Relaxed structures: SnSiC2

In SnSiC2, a fraction x of the Si atoms was replaced by Ge. Every composition used one cell of 12 atoms with 3 of these sites, and the atoms and the lattice relaxed.

SnGeC2 (R3m), relaxed in PBE:
{"group": "R3m", "cell": {"a": 3.434, "c": 16.858}, "sites": [["C", "3a", 0, 0, 0.3815], ["C", "3a", 0, 0, 0.8694], ["Ge", "3a", 0, 0, 0.4986], ["Sn", "3a", 0, 0, 0.0005]]}
